Crystal record: Pb2Sn2MgCdTe6 (C2)

Pb2Sn2MgCdTe6 was modelled from PbSnZnSe3 (Imm2; itself made from PbSe by substitution) by replacing Zn by Cd, then replacing 50% of the Cd by Mg in an ordered pattern, then replacing Se by Te.

VASP relaxed the cell in r2SCAN, with PBE PAW potentials (Mg, Cd, Sn_d, Te, Pb_d), a 450 eV cutoff, Gaussian smearing of 0.1 eV. A copy was also relaxed with PBEsol (GPAW) and the machine-learned potential PET-OMAD-S.

Computing times, on virtual CPUs of a shared Intel Xeon server
Method | k-points | One run
r2SCAN (VASP) | 5×5×5 | not given
r2SCAN (GPAW) | 5×5×5 | 6.6 min on 8 CPUs
PBEsol (GPAW) | 5×5×5 | 3.4 min on 6 CPUs
revTPSS (VASP) | 5×5×5 | not given
HSE06 (VASP) | 6×6×6 | not given
PET-OMAD-S | n/a | under 1 s on 1 CPU
One run is the wall time to compute the 12-atom cell from scratch, at fixed geometry with those k-points, plus any analysis of its bands, orbitals and charges, which differs between methods. HSE06 (VASP) takes its exact exchange from every second k-point along each axis.

The density of states is a broadened average over interpolated bands, and can be 20% or more from the value at the Fermi level itself.

The crystal is monoclinic, C2 (No. 5), with a = 7.789 Å, b = 13.340 Å, c = 7.788 Å, β = 110.2°. Its sites are Mg 2a (0, 0.6674, 0); Cd 2b (0, 0.1711, 1/2); Te 4c (0.250, 0.0135, 0.750), 4c (0.248, 0.8202, 0.248), 4c (0.259, 0.1607, 0.241); Sn 2a (0, 0.0008, 0), 2b (0, 0.5010, 1/2); Pb 2b (0, 0.8352, 1/2), 2a (0, 0.3356, 0).

At 0 K, PET-OMAD-S finds a vibration that is very soft or unstable.

Method | Formation energy (eV/atom) | Volume per atom (Å³) | Density of states within 0.4 eV of E_F (states/eV per atom)
r2SCAN | −0.470 | 31.63 | 0.09
PBEsol | −0.378 | 30.21 | 0.17
PET-OMAD-S | −0.394 | 30.30 | n/a

It has no band gap in r2SCAN.